Relaxed structures: CdH2

Films of CdH2 with (111) faces were cut to different thicknesses. Each has the bulk's composition, and bare surfaces. The in-plane lattice was held at the bulk's, and all atoms relaxed.

The (111) surface of CdH2 (Fm-3m), 8.8 Å film, relaxed in r2SCAN:
9
Lattice="3.5751 0 0 -1.7876 3.0962 0 0 0 20.2931" pbc="T T F"
H 0 0 6.362
Cd 0 2.064 7.188
H 1.788 1.032 7.907
H 0 2.064 9.429
Cd 1.788 1.032 10.147
H 0 0 10.865
H 1.788 1.032 12.386
Cd 0 0 13.105
H 0 2.064 13.931

The (111) surface of CdH2 (Fm-3m), 11.7 Å film, relaxed in r2SCAN (doubtful: the cells may differ in a second way, such as a distortion that only some of them made, so their differences needn't come from the stated change):
12
Lattice="3.5751 0 0 -1.7876 3.0962 0 0 0 23.2104" pbc="T T F"
H 0 0 5.86
Cd 0 2.064 6.555
H 1.788 1.032 7.502
H 0 2.064 9.202
Cd 1.788 1.032 9.47
H 1.788 1.032 11.194
H 0 0 12.017
Cd 0 0 13.74
H 0 2.064 14.008
H 0 0 15.709
Cd 0 2.064 16.655
H 1.788 1.032 17.35

The (111) surface of CdH2 (Fm-3m), 14.6 Å film, relaxed in r2SCAN (doubtful: the cells may differ in a second way, such as a distortion that only some of them made, so their differences needn't come from the stated change):
15
Lattice="3.5751 0 0 -1.7876 3.0962 0 0 0 26.1277" pbc="T T F"
H 0 0 6.303
Cd 0 2.064 6.943
H 1.788 1.032 8.088
H 0 2.064 9.965
Cd 1.788 1.032 10.097
H 0 0 11.299
H 1.788 1.032 12.125
Cd 0 0 13.064
H 0 2.064 14.003
H 0 0 14.829
Cd 0 2.064 16.031
H 1.788 1.032 16.162
H 0 2.064 18.039
Cd 1.788 1.032 19.185
H 0 0 19.825

The (111) surface of CdH2 (Fm-3m), 17.5 Å film, relaxed in r2SCAN (doubtful: the cells may differ in a second way, such as a distortion that only some of them made, so their differences needn't come from the stated change):
18
Lattice="3.5751 0 0 -1.7876 3.0962 0 0 0 29.0449" pbc="T T F"
H 0 0 5.25
Cd 0 2.064 5.828
H 1.788 1.032 7.097
Cd 1.788 1.032 9.029
H 0 2.064 9.082
H 0 0 10.619
Cd 0 0 12.394
H 1.788 1.032 12.374
H 0 0 14.105
H 0 2.064 14.94
H 1.788 1.032 16.671
Cd 0 2.064 16.651
H 0 2.064 18.426
H 0 0 19.963
Cd 1.788 1.032 20.016
H 1.788 1.032 21.948
Cd 0 0 23.217
H 0 2.064 23.795
